Computed properties of Ti2HfTaC2N2 (Cm)

Ti2HfTaC2N2 was derived from TiHfCN (C2/m; itself made from TiN by substitution) by making a 1 + 1 superlattice of Hf and Ta (001) planes (on the ordered crystal's own axes).

r2SCAN: meta-GGA DFT (our DFT code), gave the structure
HSE06: hybrid DFT (our DFT code), at the r2SCAN geometry
PET-OMAD-S: machine-learned potential, relaxed for itself
HISS: hybrid DFT (our DFT code), at the r2SCAN geometry

Computing times, on virtual CPUs of a shared AMD EPYC server
Method | k-points | One run
r2SCAN (our DFT code) | 13×13×7 | 4.1 min on 1 CPU
r2SCAN (VASP) | 13×13×7 | not given
HSE06 (our DFT code) | 12×12×7 | 86 s on 12 CPUs
HISS (our DFT code) | 12×12×7 | 87 s on 12 CPUs
PET-OMAD-S | n/a | under 1 s on 1 CPU
One run is the wall time to compute the 8-atom cell from scratch, at fixed geometry with those k-points, plus any analysis of its bands, orbitals and charges, which differs between methods.

The formation energy's elemental references include diamond-cubic C. HSE06 tends to make a metal's bands too wide and its moments too large, so a GGA is often nearer to measurement. HISS tends to make a metal's bands too wide and its moments too large, so a GGA is often nearer to measurement. HISS is a doubly range-separated hybrid on PBE, with exact exchange only at middle range. The density of states is a broadened average over interpolated bands, and can be 20% or more from the value at the Fermi level itself.

Formation energy (eV/atom): r2SCAN gives −1.389, PET-OMAD-S gives −1.379
Volume per atom (Å³): r2SCAN gives 10.66, PET-OMAD-S gives 10.45
Bulk modulus (GPa): PET-OMAD-S gives 262
Density of states within 0.4 eV of E_F (states/eV per atom): r2SCAN gives 0.34, HSE06 gives 0.29, HISS gives 0.27

It has no band gap in r2SCAN. It has none in HSE06 or HISS either.

At 0 K, PBEsol in our DFT code finds no imaginary vibration at the zone centre.

The crystal is monoclinic (Cm). Its primitive cell in POSCAR format:
Ti2HfTaC2N2
1.0
3.1163 0 0
-1.5581 5.1428 0.0024
0 0.9455 5.3215
C N Ti Ta Hf
2 2 2 1 1
Direct
0.6208 0.2417 0.1225
0.3774 0.7548 0.8675
0.1218 0.2436 0.6288
0.8791 0.7582 0.3806
0.0001 0.0002 0.992
0.5001 0.0002 0.4962
0.7509 0.5018 0.7601
0.2497 0.4994 0.2523